Computed properties of TaNbCo2Si2 (P-4m2)

This crystal was built from NbCoSi (F-43m) by replacing 50% of the Nb by Ta in an ordered pattern.

Method
We optimised the atoms and lattice with plane-wave r2SCAN in our DFT code, keeping the symmetry. We then ran the hybrid HSE06 (our DFT code) and the hybrid DD-r2SCANH+SOC (our DFT code) on the result. For comparison we relaxed it with PBEsol (our DFT code).

Computing times, on virtual CPUs of a shared AMD EPYC server
Method | k-points | One run
r2SCAN (our DFT code) | 6×6×4 | 32 s on 1 CPU
PBEsol (our DFT code) | 6×6×4 | 26 s on 1 CPU
TASK (VASP) | 6×6×4 | not given
r2SCAN+rVV10 (VASP) | 6×6×4 | not given
HSE06 (our DFT code) | 3×3×3 | 32 s on 1 CPU
DD-r2SCANH+SOC (our DFT code) | 3×3×3 | 90 s on 2 CPUs
One run is the wall time to compute the 6-atom cell from scratch, at fixed geometry with those k-points, plus any analysis of its bands, orbitals and charges, which differs between methods. One run of DD-r2SCANH+SOC (our DFT code) leaves out the run for its permittivity.

The properties listed below are for a state with no moment on Co. A static permittivity above about 25 can be sensitive to the pseudopotential for Ta. Programs then differ by 10 to 40%, and two that agree can share an error. DD-r2SCANH is a dielectric-dependent global hybrid on r2SCAN, whose share of exact exchange is 1/ε∞. By the cell's electronic permittivity in r2SCAN, 1/ε∞ is 5.2%. A review of the runs doubts the band gap from HSE06 (our DFT code) and DD-r2SCANH+SOC (our DFT code), as the step to a band edge, which was taken from another method's bands, may not hold here.

Properties
Property | Method and value
Band gap (eV) | r2SCAN gives 1.21, HSE06 gives 1.71, PBEsol gives 0.97, DD-r2SCANH+SOC gives 1.37
Formation energy (eV/atom) | r2SCAN gives −0.628, PBEsol gives −0.694
Volume per atom (Å³) | r2SCAN gives 14.60, PBEsol gives 14.44
Mean static permittivity | r2SCAN gives 29.5
Bulk modulus (GPa) | PBEsol gives 214
Harmonic-mean electron mass (m_e) | r2SCAN gives 0.248, PBEsol gives 0.224
Mean electronic permittivity | r2SCAN gives 19.12

In r2SCAN the gap is indirect; the conduction edge is mainly Nb d and Ta d.

Stability
At 0 K, r2SCAN finds no imaginary vibration at the zone centre.

Structure
Tetragonal, P-4m2 (No. 115), with a = 3.956 Å, c = 5.596 Å
Si 1d (0, 0, 1/2), 1b (1/2, 1/2, 0)
Co 2g (1/2, 0, 0.250)
Ta 1a (0, 0, 0)
Nb 1c (1/2, 1/2, 1/2)